Relaxed structures: KSbSe2

In KSbSe2, one Se atom in 16 (site 2 of 2) was replaced by Br, Te or Bi. All runs used one cell of 32 atoms, in which the atoms and the lattice relaxed.

Br substituting for Se (site 2 of 2) in KSbSe2 (P2/c), 1 in 16, relaxed in PBE:
32
Lattice="-6.5886 6.6309 0.1281 -6.6192 -6.662 0.0879 1.3978 0.0416 12.5159" pbc="T T T"
Se -6.331 -1.109 1.524
Se -6.324 5.256 1.531
Sb -6.638 -5.465 1.595
K -3.004 -1.739 1.591
K -9.64 -1.772 1.675
Sb -6.792 1.505 1.736
Se -9.362 1.522 1.935
Se -2.596 1.496 1.855
Se -6.404 -5.165 4.524
Se -6.567 1.455 4.546
Sb -2.38 1.329 4.735
K -6.07 -1.804 4.85
K -6.075 4.855 4.841
Se -2.719 -1.235 4.94
Sb -9.17 1.19 4.934
Se -9.387 -1.378 4.975
Se -2.336 1.332 7.746
Se -8.964 1.196 7.798
K -5.672 -4.883 7.87
Sb -2.41 -1.228 7.904
K -5.651 1.683 7.879
Sb -9.265 -1.396 8.016
Br -5.744 -1.595 8.086
Se -5.377 5.134 8.166
Se -9.208 -1.48 10.832
Se -2.588 -1.424 10.769
Sb -5.208 5.32 10.967
K -8.803 1.803 11.125
K -2.161 1.826 11.059
Se -5.509 -5.392 11.173
Se -5.46 1.444 11.213
Sb -5.142 -1.114 11.32

Te substituting for Se (site 2 of 2) in KSbSe2 (P2/c), 1 in 16, relaxed in PBE:
32
Lattice="-6.6805 6.6956 0.0546 -6.6739 -6.6887 -0.0217 1.5856 0.0708 12.5628" pbc="T T T"
Sb -6.731 -5.385 1.48
K -3.009 -1.74 1.504
Se -6.343 -1.154 1.503
Se -6.368 5.425 1.492
K -9.68 -1.732 1.553
Sb -6.754 1.413 1.571
Se -2.634 1.523 1.813
Se -9.334 1.549 1.868
Se -6.555 -5.153 4.404
Se -6.562 1.572 4.491
K -6.196 -1.738 4.691
Sb -2.458 1.34 4.727
Sb -9.139 1.385 4.789
K -6.176 4.971 4.817
Se -9.505 -1.194 4.901
Se -2.814 -1.238 4.852
K -5.624 -5.034 7.737
Se -8.971 1.336 7.738
Se -2.298 1.294 7.691
Sb -2.636 -1.278 7.798
Sb -9.258 -1.248 7.836
K -5.615 1.879 7.831
Te -5.43 -1.539 8.107
Se -5.166 5.179 8.188
Se -2.464 -1.452 10.732
Se -9.062 -1.451 10.764
K -2.043 1.817 11.03
Se -5.367 -5.423 11.106
K -8.738 1.829 11.07
Sb -4.968 5.391 11.095
Sb -5.026 -1.241 11.166
Se -5.376 1.339 11.187

Bi substituting for Se (site 2 of 2) in KSbSe2 (P2/c), 1 in 16, spin-polarized, relaxed in PBE:
32
Lattice="-6.5606 6.6364 0.0681 -6.7531 -6.8247 -0.0148 1.5641 0.102 12.6075" pbc="T T T"
Sb -6.889 -5.487 1.523
K -2.987 -1.805 1.505
Se -6.327 -1.371 1.508
Se -6.257 5.412 1.492
K -9.655 -1.872 1.576
Sb -6.65 1.175 1.595
Se -2.718 1.488 1.815
Se -9.227 1.41 1.947
Se -6.732 -5.326 4.428
K -6.232 -1.92 4.625
Se -6.458 1.434 4.634
Sb -2.56 1.243 4.758
Sb -9.035 1.323 4.831
K -6.073 4.877 4.816
Se -2.85 -1.339 4.859
Se -9.491 -1.25 4.973
K -5.775 -5.16 7.721
Se -2.365 1.194 7.693
Sb -2.503 -1.413 7.816
Se -8.977 1.269 7.842
Sb -9.238 -1.314 7.878
K -5.677 2.037 7.962
Bi -5.435 -1.503 8.096
Se -5.06 5.211 8.225
Se -2.377 -1.509 10.729
Se -9.043 -1.589 10.834
Se -5.455 -5.451 11.14
Sb -4.962 -1.313 11.057
K -2.041 1.795 11.057
K -8.724 1.688 11.193
Sb -4.866 5.438 11.153
Se -5.353 1.248 11.291
